Relaxed structures: GeSi2C2

In GeSi2C2, every Si atom was replaced by Sn or Pb. Each began in the structure of GeSi2C2, and the atoms and the lattice relaxed within its symmetry.

GeSn2C2 (R3m), relaxed in rVV10:
{"group": "R3m", "cell": {"a": 3.708, "c": 46.751}, "sites": [["C", "3a", 0, 0, 0.5576], ["C", "3a", 0, 0, 0.7964], ["C", "3a", 0, 0, 0.9561], ["C", "3a", 0, 0, 0.9891], ["Ge", "3a", 0, 0, 0.3976], ["Ge", "3a", 0, 0, 0.7534], ["Sn", "3a", 0, 0, 0.1459], ["Sn", "3a", 0, 0, 0.2083], ["Sn", "3a", 0, 0, 0.3405], ["Sn", "3a", 0, 0, 0.6051]]}
